Relaxed structures: TiO2

In TiO2, one O atom in 24 (site 3 of 3) was replaced by H, N or F. All runs used one cell of 36 atoms, in which the atoms and the lattice relaxed.

H substituting for O (site 3 of 3) in TiO2 (C2221), 1 in 24, spin-polarized, relaxed in PBE:
36
Lattice="0 -0.0553 -9.7021 0 -10.225 -0.0584 -8.9425 -5.1125 -0.0292" pbc="T T T"
O -7.459 -12.836 -9.74
O -4.477 -12.838 -9.748
O -1.497 -2.611 -9.713
Ti -2.989 -8.569 -9.152
Ti -5.967 -3.467 -9.103
Ti -0.002 -3.457 -9.123
O -8.941 -8.554 -7.33
O -2.982 -8.554 -7.33
O -5.962 -3.542 -7.258
Ti -5.957 -13.639 -5.53
Ti -8.939 -8.539 -5.517
Ti -2.974 -8.539 -5.517
O -7.448 -12.884 -4.881
O -8.867 -10.253 -4.909
O -3.042 -10.253 -4.909
O -1.484 -7.696 -4.899
O -7.448 -7.621 -4.937
O -4.462 -7.621 -4.93
H -5.954 -5.14 -4.88
O -1.484 -2.584 -4.862
O -4.462 -2.659 -4.831
Ti -8.939 -11.967 -4.302
Ti -5.957 -6.866 -4.288
Ti -2.974 -1.742 -4.244
O -8.941 -11.952 -2.489
O -5.962 -6.738 -2.502
O -2.982 -1.727 -2.431
Ti -2.989 -11.936 -0.667
Ti -5.967 -6.813 -0.657
Ti -0.002 -6.823 -0.638
O -2.988 -10.225 -0.058
O -7.459 -7.669 -0.078
O -4.477 -7.667 -0.07
O -1.497 -7.67 -0.048
O -5.97 -5.112 -0.029
O -0.008 -5.112 -0.029

F substituting for O (site 3 of 3) in TiO2 (C2221), 1 in 24, spin-polarized, relaxed in PBE:
36
Lattice="0 0.0216 -9.7025 0 -10.3393 0.0228 -8.9329 -5.1697 0.0114" pbc="T T T"
O -7.453 -7.734 -9.666
O -4.474 -7.733 -9.655
O -1.497 -2.563 -9.691
Ti -5.961 -13.756 -9.105
Ti -2.977 -8.6 -9.08
Ti -0.013 -3.43 -9.091
O -5.954 -13.744 -7.262
O -2.965 -8.607 -7.259
O -0.011 -3.437 -7.27
Ti -5.949 -13.658 -5.472
Ti -0.015 -3.451 -5.455
Ti -2.951 -8.621 -5.444
O -7.432 -12.882 -4.837
O -4.463 -12.881 -4.845
O -2.936 -10.329 -4.828
O -7.432 -7.775 -4.82
O -4.463 -7.777 -4.812
O -1.482 -7.743 -4.838
F -5.947 -5.159 -4.84
O -0.025 -5.159 -4.84
O -1.482 -2.575 -4.842
Ti -2.951 -12.036 -4.213
Ti -5.949 -6.999 -4.185
Ti -0.015 -6.867 -4.224
O -5.954 -6.913 -2.395
O -0.011 -6.881 -2.41
O -2.965 -1.711 -2.421
Ti -2.977 -12.058 -0.577
Ti -5.961 -6.902 -0.552
Ti -0.013 -6.888 -0.588
O -7.453 -12.923 0.009
O -4.474 -12.924 -0.002
O -2.984 -10.339 0.023
O -1.497 -7.755 0.012
O -5.964 -5.17 0.011
O -0.011 -5.17 0.011
